Relaxed structures: Li2RhO2F

One point defect at a time was put into Li2RhO2F: Li vacancy; F vacancy; Rh vacancy. The perfect cell has 54 atoms. Its lattice was held, and the atoms relaxed.

Li2RhO2F (P-3m1), relaxed in r2SCAN:
{"group": "P-3m1", "cell": {"a": 3.001, "c": 6.997}, "sites": [["F", "1b", 0, 0, 0.5], ["Li", "2d", "1/3", "2/3", 0.3404], ["O", "2d", "1/3", "2/3", 0.8421], ["Rh", "1a", 0, 0, 0]]}

Li2RhO2F (P-3m1), relaxed in r2SCAN+rVV10:
{"group": "P-3m1", "cell": {"a": 2.991, "c": 6.954}, "sites": [["F", "1b", 0, 0, 0.5], ["Li", "2d", "1/3", "2/3", 0.341], ["O", "2d", "1/3", "2/3", 0.8407], ["Rh", "1a", 0, 0, 0]]}

A neutral Li vacancy in Li2RhO2F (P-3m1), 54-atom cell, spin-polarized, relaxed in r2SCAN:
{"group": "R3m", "cell": {"a": 9.003, "c": 20.99}, "sites": [["F", "9b", 0.0935, 0.5467, 0.7257], ["F", "9b", 0.1105, 0.5552, 0.389], ["F", "9b", 0.1106, 0.5553, 0.0556], ["Li", "3a", 0, 0, 0.3367], ["Li", "3a", 0, 0, 0.6693], ["Li", "9b", 0.21, 0.105, 0.1036], ["Li", "9b", 0.2196, 0.1098, 0.4415], ["Li", "9b", 0.221, 0.4419, 0.4409], ["Li", "18c", 0.0031, 0.3282, 0.0039], ["O", "3a", 0, 0, 0.1695], ["O", "3a", 0, 0, 0.5005], ["O", "3a", 0, 0, 0.8382], ["O", "9b", 0.2195, 0.4391, 0.6056], ["O", "9b", 0.222, 0.111, 0.6079], ["O", "9b", 0.2222, 0.1111, 0.2748], ["O", "18c", 0.0001, 0.3323, 0.8376], ["Rh", "9b", 0.1103, 0.2205, 0.5551], ["Rh", "9b", 0.111, 0.2219, 0.8899], ["Rh", "9b", 0.111, 0.5555, 0.889]]}

A neutral Li vacancy in Li2RhO2F (P-3m1), 54-atom cell, spin-polarized, relaxed in PBEsol:
{"group": "R3m", "cell": {"a": 9.021, "c": 20.85}, "sites": [["F", "9b", 0.0932, 0.5466, 0.7259], ["F", "9b", 0.1105, 0.5553, 0.3889], ["F", "9b", 0.1105, 0.5553, 0.0555], ["Li", "3a", 0, 0, 0.3361], ["Li", "3a", 0, 0, 0.6686], ["Li", "9b", 0.2102, 0.1051, 0.1041], ["Li", "9b", 0.2195, 0.1097, 0.4422], ["Li", "9b", 0.2209, 0.4419, 0.4414], ["Li", "18c", 0.0033, 0.3278, 0.0033], ["O", "3a", 0, 0, 0.1703], ["O", "3a", 0, 0, 0.5017], ["O", "3a", 0, 0, 0.8389], ["O", "9b", 0.2199, 0.4398, 0.6049], ["O", "9b", 0.2221, 0.111, 0.6067], ["O", "9b", 0.2221, 0.1111, 0.2738], ["O", "18c", 0.0004, 0.3325, 0.8384], ["Rh", "9b", 0.1105, 0.2211, 0.5551], ["Rh", "9b", 0.1109, 0.2218, 0.8899], ["Rh", "9b", 0.1111, 0.2222, 0.2223]]}

A neutral Li vacancy in Li2RhO2F (P-3m1), 54-atom cell, spin-polarized, relaxed in r2SCAN+rVV10:
{"group": "R3m", "cell": {"a": 8.973, "c": 20.863}, "sites": [["F", "9b", 0.0941, 0.547, 0.7254], ["F", "9b", 0.1106, 0.5553, 0.0555], ["F", "9b", 0.1106, 0.5553, 0.3891], ["Li", "3a", 0, 0, 0.3369], ["Li", "3a", 0, 0, 0.6697], ["Li", "9b", 0.2099, 0.1049, 0.1033], ["Li", "9b", 0.2197, 0.1099, 0.4414], ["Li", "9b", 0.2211, 0.4421, 0.4408], ["Li", "18c", 0.0029, 0.3284, 0.004], ["O", "3a", 0, 0, 0.1691], ["O", "3a", 0, 0, 0.5001], ["O", "3a", 0, 0, 0.8378], ["O", "9b", 0.2195, 0.4389, 0.6061], ["O", "9b", 0.222, 0.111, 0.2752], ["O", "9b", 0.2221, 0.1111, 0.6085], ["O", "18c", 0.0011, 0.3343, 0.5038], ["Rh", "9b", 0.1102, 0.2204, 0.5551], ["Rh", "9b", 0.111, 0.2219, 0.8899], ["Rh", "9b", 0.111, 0.5555, 0.889]]}

A neutral F vacancy in Li2RhO2F (P-3m1), 54-atom cell, spin-polarized, relaxed in r2SCAN:
{"group": "R-3m", "cell": {"a": 9.003, "c": 20.99}, "sites": [["F", "6c", 0, 0, 0.333], ["F", "18f", 0, 0.3315, 0], ["Li", "18h", 0.0839, 0.5419, 0.7246], ["Li", "18h", 0.1105, 0.221, 0.7216], ["Li", "18h", 0.1109, 0.2217, 0.3868], ["O", "18h", 0.1097, 0.2194, 0.5535], ["O", "18h", 0.1101, 0.2202, 0.8878], ["O", "18h", 0.1108, 0.2216, 0.2195], ["Rh", "3b", 0, 0, 0.5], ["Rh", "6c", 0, 0, 0.1662], ["Rh", "18g", 0, 0.3333, 0.5]]}

A neutral F vacancy in Li2RhO2F (P-3m1), 54-atom cell, spin-polarized, relaxed in PBEsol:
{"group": "R-3m", "cell": {"a": 9.021, "c": 20.85}, "sites": [["F", "6c", 0, 0, 0.333], ["F", "18f", 0, 0.3313, 0], ["Li", "18h", 0.0837, 0.5418, 0.7252], ["Li", "18h", 0.1105, 0.221, 0.7223], ["Li", "18h", 0.111, 0.2219, 0.3874], ["O", "18h", 0.1098, 0.2196, 0.5525], ["O", "18h", 0.1103, 0.2205, 0.8867], ["O", "18h", 0.1108, 0.2216, 0.2186], ["Rh", "3b", 0, 0, 0.5], ["Rh", "6c", 0, 0, 0.1662], ["Rh", "18g", 0, 0.3334, 0.5]]}

A neutral F vacancy in Li2RhO2F (P-3m1), 54-atom cell, spin-polarized, relaxed in r2SCAN+rVV10:
{"group": "R-3m", "cell": {"a": 8.973, "c": 20.863}, "sites": [["F", "6c", 0, 0, 0.333], ["F", "18f", 0, 0.3325, 0], ["Li", "18h", 0.0857, 0.5429, 0.7238], ["Li", "18h", 0.1104, 0.2209, 0.7212], ["Li", "18h", 0.1109, 0.2219, 0.3865], ["O", "18h", 0.1098, 0.2196, 0.5539], ["O", "18h", 0.1102, 0.2204, 0.8882], ["O", "18h", 0.1107, 0.2215, 0.2199], ["Rh", "3b", 0, 0, 0.5], ["Rh", "6c", 0, 0, 0.1661], ["Rh", "18g", 0, 0.3333, 0.5]]}

A neutral Rh vacancy in Li2RhO2F (P-3m1), 54-atom cell, spin-polarized, relaxed in r2SCAN:
{"group": "R-3m", "cell": {"a": 9.003, "c": 20.99}, "sites": [["F", "3b", 0, 0, 0.5], ["F", "6c", 0, 0, 0.1642], ["F", "18g", 0, 0.3301, 0.5], ["Li", "18h", 0.106, 0.2121, 0.8917], ["Li", "18h", 0.1079, 0.554, 0.8835], ["Li", "18h", 0.1103, 0.2206, 0.5528], ["O", "18h", 0.0894, 0.5447, 0.7197], ["O", "18h", 0.1087, 0.5543, 0.3867], ["O", "18h", 0.1101, 0.2203, 0.3842], ["Rh", "6c", 0, 0, 0.3318], ["Rh", "18f", 0, 0.3291, 0]]}

A neutral Rh vacancy in Li2RhO2F (P-3m1), 54-atom cell, spin-polarized, relaxed in PBEsol:
{"group": "R-3m", "cell": {"a": 9.021, "c": 20.85}, "sites": [["F", "3b", 0, 0, 0.5], ["F", "6c", 0, 0, 0.1641], ["F", "18g", 0, 0.33, 0.5], ["Li", "18h", 0.1054, 0.2108, 0.893], ["Li", "18h", 0.1079, 0.554, 0.8836], ["Li", "18h", 0.1105, 0.2211, 0.553], ["O", "18h", 0.0886, 0.5443, 0.7194], ["O", "18h", 0.1092, 0.5546, 0.3857], ["O", "18h", 0.1098, 0.2196, 0.3835], ["Rh", "6c", 0, 0, 0.3319], ["Rh", "18f", 0, 0.3299, 0]]}

A neutral Rh vacancy in Li2RhO2F (P-3m1), 54-atom cell, spin-polarized, relaxed in r2SCAN+rVV10:
{"group": "R-3m", "cell": {"a": 8.973, "c": 20.863}, "sites": [["F", "3b", 0, 0, 0.5], ["F", "6c", 0, 0, 0.1646], ["F", "18g", 0, 0.3304, 0.5], ["Li", "18h", 0.106, 0.2121, 0.8913], ["Li", "18h", 0.1082, 0.5541, 0.8836], ["Li", "18h", 0.1103, 0.2206, 0.5525], ["O", "18h", 0.0904, 0.5452, 0.72], ["O", "18h", 0.1088, 0.5544, 0.3871], ["O", "18h", 0.1102, 0.2205, 0.3847], ["Rh", "6c", 0, 0, 0.3319], ["Rh", "18f", 0, 0.329, 0]]}
